Relaxed structures: CoRu15Ge8Si8

A second Co atom was put on Ru sites at different distances from the first, in Co-doped Ru2GeSi. All runs used one cell of 32 atoms, in which the atoms and the lattice relaxed.

CoRu15Ge8Si8 (P1), spin-polarized, relaxed in PBE:
32
Lattice="4.7631 4.8061 -4.7492 4.7575 -4.8044 -4.7531 -4.857 -4.8101 -4.8472" pbc="T T T"
Si 4.277 -3.202 -12.729
Ru 2.892 -6.588 -11.368
Ru 2.928 -1.8 -11.356
Ru 7.691 -1.775 -11.286
Ge 2.741 -4.033 -10.361
Co 5.251 -3.019 -10.179
Ru -0.661 -5.41 -8.987
Ru -0.657 -0.617 -8.976
Ru 4.193 -0.63 -8.92
Ge 1.9 -6.44 -8.793
Ge 6.66 -1.657 -8.776
Ge 1.891 -1.619 -8.798
Si -0.478 -3.19 -7.982
Si 4.347 -3.159 -7.972
Si 4.321 1.607 -7.915
Ru 1.708 -4.19 -7.786
Ru 1.697 0.624 -7.768
Ru 6.531 0.617 -7.741
Ru 2.948 -1.785 -6.567
Si 0.368 -5.642 -6.405
Si 0.329 -0.792 -6.419
Si 5.144 -0.782 -6.367
Ge -2.016 -4.049 -5.603
Ge 2.78 -4.027 -5.558
Ge 2.722 0.786 -5.527
Ru 0.505 -3.008 -5.41
Ru 5.323 -3.009 -5.369
Ru 5.321 1.806 -5.379
Ru -0.594 -0.587 -4.19
Ge 1.928 -1.627 -3.974
Ru 1.777 0.651 -2.994
Si 0.376 -0.776 -1.633

CoRu7Ge4Si4 (P1), close pair, spin-polarized, relaxed in PBE:
32
Lattice="4.7627 4.7994 -4.7441 4.7514 -4.7791 -4.735 -4.8465 -4.7904 -4.8188" pbc="T T T"
Si 4.336 -3.182 -12.653
Ru 2.895 -6.549 -11.317
Ru 2.947 -1.782 -11.316
Ru 7.67 -1.77 -11.272
Ge 2.734 -4.004 -10.312
Co 5.253 -3.026 -10.184
Ru -0.651 -5.374 -8.95
Ru -0.629 -0.606 -8.903
Ru 4.176 -0.609 -8.885
Ge 1.907 -6.414 -8.764
Ge 6.66 -1.649 -8.764
Ge 1.862 -1.549 -8.749
Si -0.469 -3.17 -7.948
Si 4.338 -3.112 -7.947
Si 4.331 1.619 -7.896
Ru 1.721 -4.162 -7.75
Co 1.695 0.636 -7.733
Ru 6.531 0.618 -7.724
Ru 2.906 -1.748 -6.53
Si 0.379 -5.61 -6.369
Si 0.355 -0.759 -6.42
Si 5.134 -0.781 -6.357
Ge -2.011 -4.026 -5.571
Ge 2.71 0.755 -5.566
Ge 2.795 -4 -5.524
Ru 0.502 -2.991 -5.389
Ru 5.319 1.82 -5.371
Ru 5.327 -2.997 -5.348
Ru -0.58 -0.576 -4.174
Ge 1.933 -1.623 -3.954
Ru 1.774 0.656 -2.99
Si 0.357 -0.759 -1.624

CoRu7Ge4Si4 (P1), far pair, spin-polarized, relaxed in PBE:
32
Lattice="4.7628 4.8052 -4.7399 4.7493 -4.7811 -4.7291 -4.8481 -4.7945 -4.8143" pbc="T T T"
Si 4.277 -3.173 -12.667
Ru 2.895 -6.549 -11.308
Ru 2.924 -1.775 -11.3
Ru 7.641 -1.738 -11.235
Ge 2.742 -3.999 -10.302
Co 5.246 -2.991 -10.152
Ru -0.632 -5.389 -8.889
Ru -0.649 -0.598 -8.94
Ru 4.193 -0.617 -8.885
Ge 1.896 -1.614 -8.759
Ge 1.866 -6.349 -8.735
Ge 6.656 -1.64 -8.737
Si -0.422 -3.182 -7.904
Si 4.352 -3.125 -7.943
Si 4.313 1.634 -7.892
Co 1.706 -4.159 -7.754
Ru 1.709 0.635 -7.726
Ru 6.519 0.635 -7.716
Ru 2.944 -1.78 -6.55
Si 0.379 -5.58 -6.399
Si 0.341 -0.784 -6.378
Si 5.128 -0.756 -6.335
Ge -2.02 -4.027 -5.559
Ge 2.766 -4.041 -5.593
Ge 2.745 0.791 -5.493
Ru 0.503 -3.032 -5.407
Ru 5.323 1.805 -5.357
Ru 5.317 -2.983 -5.344
Ru -0.594 -0.564 -4.154
Ge 1.935 -1.63 -3.978
Ru 1.782 0.646 -2.985
Si 0.37 -0.787 -1.636
